Relaxed structures: Mo3NiB3

In Mo3NiB3, one B atom in 18 (next to 2 B) was replaced by C or Cl. All runs used one cell of 42 atoms, in which the atoms and the lattice relaxed.

Mo3NiB3 (Cmcm), relaxed in HSE03:
{"group": "Cmcm", "cell": {"a": 3.163, "b": 8.377, "c": 10.694}, "sites": [["B", "4c", 0, 0.2933, 0.75], ["B", "8f", 0, 0.4117, 0.6038], ["Mo", "4c", 0, 0.0004, 0.25], ["Mo", "8f", 0, 0.2866, 0.1088], ["Ni", "4a", 0, 0, 0]]}

C substituting for B (next to 2 B) in Mo3NiB3 (Cmcm), 1 in 18, relaxed in r2SCAN:
{"group": "Amm2", "cell": {"a": 10.7, "b": 9.534, "c": 8.409}, "sites": [["B", "2a", 0, 0, 0.0396], ["B", "4c", 0.1462, 0, 0.9212], ["B", "4c", 0.3547, 0, 0.7467], ["B", "4d", 0, 0.1664, 0.5394], ["B", "4e", 0.5, 0.1655, 0.1272], ["B", "8f", 0.1468, 0.1666, 0.4215], ["B", "8f", 0.3534, 0.1663, 0.2443], ["C", "2b", 0.5, 0, 0.633], ["Mo", "2a", 0, 0, 0.3337], ["Mo", "2b", 0.5, 0, 0.3323], ["Mo", "4c", 0.1421, 0, 0.6205], ["Mo", "4c", 0.3589, 0, 0.0453], ["Mo", "4d", 0, 0.1668, 0.8338], ["Mo", "4e", 0.5, 0.1681, 0.8314], ["Mo", "8f", 0.1418, 0.1669, 0.1201], ["Mo", "8f", 0.361, 0.1656, 0.5467], ["Ni", "4c", 0.2501, 0, 0.3333], ["Ni", "8f", 0.2505, 0.1673, 0.8335]]}

C substituting for B (next to 2 B) in Mo3NiB3 (Cmcm), 1 in 18, relaxed in PBEsol:
{"group": "Amm2", "cell": {"a": 10.654, "b": 9.502, "c": 8.369}, "sites": [["B", "2a", 0, 0, 0.0402], ["B", "4c", 0.1464, 0, 0.921], ["B", "4c", 0.3547, 0, 0.7467], ["B", "4d", 0, 0.1664, 0.54], ["B", "4e", 0.5, 0.1655, 0.1265], ["B", "8f", 0.1469, 0.1665, 0.4213], ["B", "8f", 0.3534, 0.1664, 0.2445], ["C", "2b", 0.5, 0, 0.6324], ["Mo", "2a", 0, 0, 0.3337], ["Mo", "2b", 0.5, 0, 0.3325], ["Mo", "4c", 0.1421, 0, 0.6207], ["Mo", "4c", 0.3589, 0, 0.0452], ["Mo", "4d", 0, 0.1668, 0.8338], ["Mo", "4e", 0.5, 0.1678, 0.8313], ["Mo", "8f", 0.1418, 0.1669, 0.1203], ["Mo", "8f", 0.3611, 0.1653, 0.5465], ["Ni", "4c", 0.2501, 0, 0.3332], ["Ni", "8f", 0.2505, 0.1673, 0.8335]]}

C substituting for B (next to 2 B) in Mo3NiB3 (Cmcm), 1 in 18, relaxed in HSE06:
{"group": "Amm2", "cell": {"a": 10.657, "b": 9.477, "c": 8.375}, "sites": [["B", "2a", 0, 0, 0.0397], ["B", "4c", 0.1463, 0, 0.9217], ["B", "4c", 0.3546, 0, 0.7464], ["B", "4d", 0, 0.1664, 0.5395], ["B", "4e", 0.5, 0.1654, 0.1272], ["B", "8f", 0.1469, 0.1666, 0.422], ["B", "8f", 0.3533, 0.1664, 0.2437], ["C", "2b", 0.5, 0, 0.6327], ["Mo", "2a", 0, 0, 0.3334], ["Mo", "2b", 0.5, 0, 0.3327], ["Mo", "4c", 0.1418, 0, 0.6202], ["Mo", "4c", 0.3592, 0, 0.0456], ["Mo", "4d", 0, 0.1668, 0.8336], ["Mo", "4e", 0.5, 0.168, 0.8313], ["Mo", "8f", 0.1415, 0.1669, 0.1198], ["Mo", "8f", 0.3616, 0.1654, 0.547], ["Ni", "4c", 0.25, 0, 0.3332], ["Ni", "8f", 0.2505, 0.1673, 0.8335]]}

C substituting for B (next to 2 B) in Mo3NiB3 (Cmcm), 1 in 18, relaxed in HSE03:
{"group": "Amm2", "cell": {"a": 10.663, "b": 9.484, "c": 8.379}, "sites": [["B", "2a", 0, 0, 0.0398], ["B", "4c", 0.1462, 0, 0.9217], ["B", "4c", 0.3547, 0, 0.7463], ["B", "4d", 0, 0.1664, 0.5396], ["B", "4e", 0.5, 0.1654, 0.1271], ["B", "8f", 0.1469, 0.1666, 0.422], ["B", "8f", 0.3534, 0.1664, 0.2437], ["C", "2b", 0.5, 0, 0.6327], ["Mo", "2a", 0, 0, 0.3335], ["Mo", "2b", 0.5, 0, 0.3327], ["Mo", "4c", 0.1418, 0, 0.6203], ["Mo", "4c", 0.3592, 0, 0.0455], ["Mo", "4d", 0, 0.1668, 0.8336], ["Mo", "4e", 0.5, 0.168, 0.8313], ["Mo", "8f", 0.1415, 0.1669, 0.1199], ["Mo", "8f", 0.3615, 0.1654, 0.5469], ["Ni", "4c", 0.2501, 0, 0.3332], ["Ni", "8f", 0.2505, 0.1673, 0.8335]]}

Cl substituting for B (next to 2 B) in Mo3NiB3 (Cmcm), 1 in 18, relaxed in r2SCAN:
{"group": "Amm2", "cell": {"a": 10.759, "b": 9.574, "c": 8.561}, "sites": [["B", "2a", 0, 0, 0.0397], ["B", "4c", 0.1468, 0, 0.9223], ["B", "4c", 0.3424, 0, 0.7678], ["B", "4d", 0, 0.1657, 0.5418], ["B", "4e", 0.5, 0.1681, 0.1222], ["B", "8f", 0.1442, 0.1647, 0.4253], ["B", "8f", 0.3523, 0.1672, 0.2441], ["Cl", "2b", 0.5, 0, 0.5542], ["Mo", "2a", 0, 0, 0.3361], ["Mo", "2b", 0.5, 0, 0.3022], ["Mo", "4c", 0.141, 0, 0.6244], ["Mo", "4c", 0.3554, 0, 0.0431], ["Mo", "4d", 0, 0.1674, 0.8376], ["Mo", "4e", 0.5, 0.1683, 0.8349], ["Mo", "8f", 0.1399, 0.1665, 0.1222], ["Mo", "8f", 0.3528, 0.1726, 0.5505], ["Ni", "4c", 0.2486, 0, 0.3338], ["Ni", "8f", 0.2477, 0.1716, 0.8377]]}

Cl substituting for B (next to 2 B) in Mo3NiB3 (Cmcm), 1 in 18, relaxed in PBEsol:
{"group": "Amm2", "cell": {"a": 10.704, "b": 9.547, "c": 8.506}, "sites": [["B", "2a", 0, 0, 0.0402], ["B", "4c", 0.1469, 0, 0.9219], ["B", "4c", 0.3423, 0, 0.7666], ["B", "4d", 0, 0.1659, 0.5423], ["B", "4e", 0.5, 0.1673, 0.1226], ["B", "8f", 0.1445, 0.1649, 0.4248], ["B", "8f", 0.3523, 0.1671, 0.2446], ["Cl", "2b", 0.5, 0, 0.5597], ["Mo", "2a", 0, 0, 0.3357], ["Mo", "2b", 0.5, 0, 0.3057], ["Mo", "4c", 0.1411, 0, 0.6243], ["Mo", "4c", 0.3558, 0, 0.0432], ["Mo", "4d", 0, 0.1673, 0.8372], ["Mo", "4e", 0.5, 0.1679, 0.8346], ["Mo", "8f", 0.1401, 0.1664, 0.1222], ["Mo", "8f", 0.3539, 0.1724, 0.5494], ["Ni", "4c", 0.2486, 0, 0.334], ["Ni", "8f", 0.2477, 0.1712, 0.8372]]}

Cl substituting for B (next to 2 B) in Mo3NiB3 (Cmcm), 1 in 18, relaxed in HSE06:
{"group": "Amm2", "cell": {"a": 10.704, "b": 9.518, "c": 8.531}, "sites": [["B", "2a", 0, 0, 0.0401], ["B", "4c", 0.1468, 0, 0.9235], ["B", "4c", 0.3442, 0, 0.7666], ["B", "4d", 0, 0.1656, 0.542], ["B", "4e", 0.5, 0.1677, 0.1221], ["B", "8f", 0.1446, 0.1648, 0.4259], ["B", "8f", 0.3519, 0.1673, 0.2431], ["Cl", "2b", 0.5, 0, 0.5527], ["Mo", "2a", 0, 0, 0.3359], ["Mo", "2b", 0.5, 0, 0.3019], ["Mo", "4c", 0.1406, 0, 0.6244], ["Mo", "4c", 0.3559, 0, 0.0427], ["Mo", "4d", 0, 0.1672, 0.8376], ["Mo", "4e", 0.5, 0.1684, 0.8348], ["Mo", "8f", 0.1397, 0.1667, 0.1221], ["Mo", "8f", 0.3543, 0.1718, 0.5513], ["Ni", "4c", 0.2488, 0, 0.334], ["Ni", "8f", 0.248, 0.1714, 0.838]]}

Cl substituting for B (next to 2 B) in Mo3NiB3 (Cmcm), 1 in 18, relaxed in HSE03:
{"group": "Amm2", "cell": {"a": 10.711, "b": 9.524, "c": 8.535}, "sites": [["B", "2a", 0, 0, 0.0402], ["B", "4c", 0.1467, 0, 0.9235], ["B", "4c", 0.3441, 0, 0.7666], ["B", "4d", 0, 0.1657, 0.5421], ["B", "4e", 0.5, 0.1678, 0.1219], ["B", "8f", 0.1445, 0.1648, 0.4259], ["B", "8f", 0.352, 0.1673, 0.2431], ["Cl", "2b", 0.5, 0, 0.5529], ["Mo", "2a", 0, 0, 0.336], ["Mo", "2b", 0.5, 0, 0.3019], ["Mo", "4c", 0.1406, 0, 0.6245], ["Mo", "4c", 0.3559, 0, 0.0426], ["Mo", "4d", 0, 0.1673, 0.8376], ["Mo", "4e", 0.5, 0.1684, 0.8349], ["Mo", "8f", 0.1398, 0.1666, 0.1222], ["Mo", "8f", 0.3541, 0.1718, 0.5511], ["Ni", "4c", 0.2488, 0, 0.3339], ["Ni", "8f", 0.2479, 0.1714, 0.838]]}
